Cs4IrSO3 (Cm)

Cs4IrSO3 was modelled from Cs4IrO4 (C2/m) by replacing 25% of the O by S in an ordered pattern.

How was it computed?
We optimised the atoms and lattice with plane-wave PBEsol in our DFT code, keeping the symmetry. We then ran the hybrid HSE06 (our DFT code) on the result.

Computing times, on virtual CPUs of a shared AMD EPYC server
Method | k-points | One run
PBEsol (our DFT code) | 5×5×5 | 2.9 min on 1 CPU
r2SCAN (our DFT code) | 5×5×5 | 1.8 min on 1 CPU
HSEsol (our DFT code) | 3×3×3 | 99 s on 2 CPUs
HSE06 (our DFT code) | 5×5×5 | 1.9 min on 8 CPUs
One run is the wall time to compute the 9-atom cell from scratch, at fixed geometry with those k-points, plus any analysis of its bands, orbitals and charges, which differs between methods.

An atom moved by 1.3 Å as the cell relaxed, so its bonds may not be those that it was built with. The cell's proportions changed by 41% as it relaxed. Spin-orbit coupling is left out of the properties listed below, though the crystal holds Ir. The formation energy's elemental references include the S8 molecule. Bulk Cs4IrSO3 was computed with parallel spins. At its relaxed geometry under PBEsol, the lower of two antiparallel starts ends within 15 meV per magnetic atom, so the true order is left open.

What does the calculation predict?
Property | Method and value
Band gap (eV) | PBEsol gives 0.28, HSE06 gives 1.62
Formation energy (eV/atom) | PBEsol gives −1.104
Spin moment per atom (μB) | PBEsol gives 0.11, HSE06 gives 0.11
Volume per atom (Å³) | PBEsol gives 27.92

The PBEsol gap is so narrow that the bands may be crossed or inverted. The machine-learned potential SevenNet-0 disagrees on the volume per atom, giving 30.02 Å³. r2SCAN-L in the program VASP has no result, as it failed a test of convergence.

What is known of its stability?
At 0 K, r2SCAN in our DFT code finds no imaginary vibration at the zone centre.

Where are the atoms?
{"space_group": "Cm (No. 8)", "abc_angstrom": [12.444, 5.555, 8.255], "angles": [90, 118.27, 90], "sites": [["S", "2a", 0.1611, 0, 0.2034], ["O", "2a", 0.787, 0, 0.7253], ["O", "2a", 0.0272, 0, 0.7916], ["O", "2a", 0.9016, 0, 0.108], ["Cs", "2a", 0.2163, 0, 0.6628], ["Cs", "2a", 0.8377, 0, 0.4294], ["Cs", "2a", 0.4784, 0, 0.2312], ["Cs", "2a", 0.643, 0, 0.9192], ["Ir", "2a", 0.9477, 0, 0.929]]}